Relaxed structures: BeCdSn2P4

In BeCdSn2P4, every Sn atom was replaced by Ge or Pb. Each began in the structure of BeCdSn2P4, and the atoms and the lattice relaxed within its symmetry.

BeCdGe2P4 (I-4), relaxed in PBEsol:
{"group": "I-4", "cell": {"a": 5.412, "c": 10.707}, "sites": [["Be", "2a", 0, 0, 0], ["Cd", "2d", 0, 0.5, 0.75], ["Ge", "2b", 0, 0, 0.5], ["Ge", "2c", 0, 0.5, 0.25], ["P", "8g", 0.2242, 0.2506, 0.1145]]}

BeCdPb2P4 (I-4), relaxed in PBEsol:
{"group": "I-4", "cell": {"a": 5.68, "c": 11.571}, "sites": [["Be", "2a", 0, 0, 0], ["Cd", "2d", 0, 0.5, 0.75], ["P", "8g", 0.2092, 0.7786, 0.8858], ["Pb", "2b", 0, 0, 0.5], ["Pb", "2c", 0, 0.5, 0.25]]}

BeCdPb2P4 (I-4), held on the lattice of BeCdSn2P4, relaxed in r2SCAN:
{"group": "I-4", "cell": {"a": 5.637, "c": 11.35}, "sites": [["Be", "2a", 0, 0, 0], ["Cd", "2d", 0, 0.5, 0.75], ["P", "8g", 0.2112, 0.7789, 0.8862], ["Pb", "2b", 0, 0, 0.5], ["Pb", "2c", 0, 0.5, 0.25]]}

BeCdPb2P4 (I-4), held on the lattice of BeCdSn2P4, relaxed in PBEsol:
{"group": "I-4", "cell": {"a": 5.599, "c": 11.293}, "sites": [["Be", "2a", 0, 0, 0], ["Cd", "2d", 0, 0.5, 0.75], ["P", "8g", 0.208, 0.7792, 0.8862], ["Pb", "2b", 0, 0, 0.5], ["Pb", "2c", 0, 0.5, 0.25]]}
